Crystal record: Pd2Sb2TeSe (P21)

This crystal was derived from PdSbSe (P213) by replacing 50% of the Se by Te in an ordered pattern.

VASP relaxed the cell in r2SCAN, with PBE PAW potentials (Se, Pd, Sb, Te), a 450 eV cutoff, Gaussian smearing of 0.1 eV. A copy was also relaxed with PBEsol (VASP) and the machine-learned potential PET-MAD-S 1.6.

Computing times, on virtual CPUs of a shared server
Method | k-points | One run
r2SCAN (VASP) | 5×5×5 | 5.7 min on 2 CPUs
PBEsol (VASP) | 5×5×5 | 4 min on 1 CPU
revTPSS (VASP) | 5×5×5 | 8.2 min on 2 CPUs
PET-MAD-S 1.6 | n/a | under 1 s on 1 CPU
One run is the wall time to compute the 12-atom cell from scratch, at fixed geometry with those k-points, plus any analysis of its bands, orbitals and charges, which differs between methods.

The density of states is a broadened average over interpolated bands, and can be 20% or more from the value at the Fermi level itself.

The crystal is monoclinic (P21). Its primitive cell in POSCAR format:
Pd2Sb2TeSe
1.0
6.5067 0 0.0019
0 6.5108 0
0.0019 0 6.5029
Te Se Pd Sb
2 2 4 4
Direct
0.3741 0.3742 0.3734
0.6259 0.8742 0.1266
0.1315 0.6321 0.869
0.8685 0.1321 0.631
0.7552 0.2524 0.2487
0.2488 0.2485 0.7527
0.2448 0.7524 0.2513
0.7512 0.7485 0.7473
0.8788 0.6223 0.3794
0.3682 0.8706 0.6323
0.1212 0.1223 0.1206
0.6318 0.3706 0.8677

Property | r2SCAN | PBEsol | PET-MAD-S 1.6
Formation energy (eV/atom) | −0.405 | −0.411 | −0.393
Volume per atom (Å³) | 22.96 | 22.14 | 23.00
Bulk modulus (GPa) | n/a | n/a | 76
Density of states within 0.4 eV of E_F (states/eV per atom) | 0.40 | 0.42 | n/a

It has no band gap in r2SCAN.

At 0 K, PET-MAD-S 1.6 finds no imaginary vibration at the zone centre. Its r2SCAN energy of mixing from PdSbSe and PdSbTe in the P213 structure is +12 meV/atom.